Hexagonal Au2GaBC2 from first principles

This crystal was built from Li2GaBC2 (P-6m2; itself made from LiBC by substitution) by replacing Li by Au.

PBEsol: plane-wave DFT (VASP), gave the structure
SevenNet-0: machine-learned potential, relaxed for itself

Computing times, on virtual CPUs of a shared server
Method | k-points | One run
PBEsol (VASP) | 13×13×5 | 75 s on 1 CPU
SevenNet-0 | n/a | under 1 s on 1 CPU
One run is the wall time to compute the 6-atom cell from scratch, at fixed geometry with those k-points, plus any analysis of its bands, orbitals and charges, which differs between methods.

The cell's proportions changed by 33% as it relaxed. A machine-learned potential finds that this structure, once disturbed, distorts and gains at least 447 meV per atom. The density of states is a broadened average over interpolated bands, and can be 20% or more from the value at the Fermi level itself. The formation energy's elemental references include diamond-cubic C.

The crystal is hexagonal (P-6m2). Its primitive cell in fractional coordinates:
a, b, c = 3.054, 3.054, 9.444 Å; α, β, γ = 90°, 90°, 120°
Au 0.6667 0.3333 0.766
Au 0.6667 0.3333 0.234
B 0 0 0
C 0 0 0.5
C 0.3333 0.6667 0
Ga 0.3333 0.6667 0.5

Formation energy (eV/atom): PBEsol gives 1.055, SevenNet-0 gives 1.094
Volume per atom (Å³): PBEsol gives 12.71, SevenNet-0 gives 12.50
Density of states at E_F (states/eV per atom): PBEsol gives 0.27

It has no band gap in PBEsol, and the states at the Fermi level are mainly C p and Au d. In GPAW, PBEsol gives a formation energy of 1.185 eV/atom.

At 0 K, SevenNet-0 finds it unstable, with imaginary vibration at the zone centre (down to 388i cm⁻¹). In PBEsol it is unstable against its elements.